Relaxed structures: CoPS

In CoPS, a fraction x of the P atoms was replaced by As. Every composition used one cell of 12 atoms with 4 of these sites, and the atoms and the lattice relaxed.

Co4AsP3S4 (Cm), relaxed in PBEsol (VASP):
{"group": "Cm", "cell": {"a": 8.825, "b": 6.749, "c": 6.933, "beta": 129.12}, "sites": [["As", "2a", 0.3356, 0.5, 0.6276], ["Co", "2a", 0.1218, 0.5, 0.9973], ["Co", "2a", 0.1321, 0, 0.0109], ["Co", "4b", 0.1216, 0.2449, 0.4971], ["P", "2a", 0.3328, 0, 0.6234], ["P", "4b", 0.04, 0.2497, 0.1243], ["S", "2a", 0.4121, 0.5, 0.3679], ["S", "2a", 0.4143, 0, 0.383], ["S", "4b", 0.2173, 0.2486, 0.88]]}

Co2AsPS2 (Pm), relaxed in r2SCAN (VASP):
{"group": "Pm", "cell": {"a": 4.509, "b": 3.418, "c": 5.47, "beta": 90.6}, "sites": [["As", "1a", 0.044, 0, 0.3751], ["Co", "1a", 0.2485, 0, 0.992], ["Co", "1b", 0.7434, 0.5, 0.5067], ["P", "1b", 0.9529, 0.5, 0.8773], ["S", "1a", 0.4512, 0, 0.6252], ["S", "1b", 0.56, 0.5, 0.1172]]}

Co2AsPS2 (Pm), relaxed in PBEsol (VASP):
{"group": "Pm", "cell": {"a": 4.452, "b": 3.396, "c": 5.42, "beta": 90.82}, "sites": [["As", "1a", 0.041, 0, 0.3725], ["Co", "1a", 0.2516, 0, 0.9919], ["Co", "1b", 0.7395, 0.5, 0.5063], ["P", "1b", 0.9567, 0.5, 0.8749], ["S", "1a", 0.456, 0, 0.6283], ["S", "1b", 0.5552, 0.5, 0.1196]]}

Co4As3PS4 (Cm), relaxed in PBEsol (VASP):
{"group": "Cm", "cell": {"a": 8.983, "b": 6.836, "c": 7.043, "beta": 129.21}, "sites": [["As", "2a", 0.2936, 0, 0.1285], ["As", "4b", 0.0838, 0.2501, 0.6278], ["Co", "2a", 0.3658, 0.5, 0.4907], ["Co", "2a", 0.3691, 0, 0.505], ["Co", "4b", 0.3817, 0.2556, 0.0052], ["P", "2a", 0.2921, 0.5, 0.1247], ["S", "2a", 0.4579, 0.5, 0.8696], ["S", "2a", 0.4701, 0, 0.8835], ["S", "4b", 0.1634, 0.2487, 0.3724]]}
